Computed properties of CsGaBr6 (P1)

CsGaBr6 was built from RbGaBr6 (P1) by replacing Rb by Cs.

Structure relaxed by r2SCAN in the program VASP. Also run on that structure: G0W0@r2SCAN (VASP). Relaxed separately: PBEsol (VASP).

Computing times, on virtual CPUs of a shared Intel Xeon server
Method | k-points | One run
r2SCAN (VASP) | 6×4×4 | not given
PBEsol (VASP) | 6×4×4 | not given
SCAN (VASP) | 6×4×4 | not given
HSEsol (VASP) | 3×2×2 | not given
HSE06@PBE (GPAW) | 3×2×2 | 82 s on 2 CPUs
G0W0@r2SCAN (VASP) | 3×2×2 | not given
evGW0@r2SCAN (VASP) | 3×2×2 | not given
One run is the wall time to compute the 8-atom cell from scratch, at fixed geometry with those k-points, plus any analysis of its bands, orbitals and charges, which differs between methods. Semilocal runs correct the energies, forces and stresses of HSEsol (VASP) for a coarse k-mesh, and a single run's time leaves them out.

The G0W0@r2SCAN gap is rough, as its basis and k-mesh aren't fully converged. The formation energy's elemental references include the Br2 molecule.

The crystal is triclinic (P1). Its primitive cell in fractional coordinates:
a, b, c = 6.706, 7.47, 9.245 Å; α, β, γ = 73.29°, 54.85°, 57.98°
Ga 0.1195 0.114 0.4617
Br 0.3727 0.1919 0.5079
Br 0.2184 0.529 0.0919
Br 0.4108 0.8949 0.2108
Br 0.563 0.6189 0.8379
Br 0.8564 0.9802 0.7163
Br 0.8137 0.4321 0.3919
Cs 0.9506 0.1461 0.0217

Band gap (eV): r2SCAN gives 2.50, G0W0@r2SCAN gives 4.95, PBEsol gives 2.27
Formation energy (eV/atom): r2SCAN gives −1.197, PBEsol gives −1.086
Volume per atom (Å³): r2SCAN gives 40.12, PBEsol gives 39.02
Bulk modulus (GPa): r2SCAN gives 5, PBEsol gives 5

In r2SCAN the gap is indirect; the valence edge is mainly Br p; the conduction edge is mainly Br p. The self-consistent evGW0@r2SCAN in the program VASP gives a band gap of 5.36 eV. Local-orbital PBEsol in the program SIESTA disagrees on the volume per atom, giving 35.83 Å³. The hybrid HSE06 in the program VASP has no result, as its relaxation didn't settle in 14 steps. The machine-learned potential SevenNet-l3i5 has no result, as it relaxes the parent to another structure.

At 0 K, PBEsol finds no imaginary vibration at the zone centre.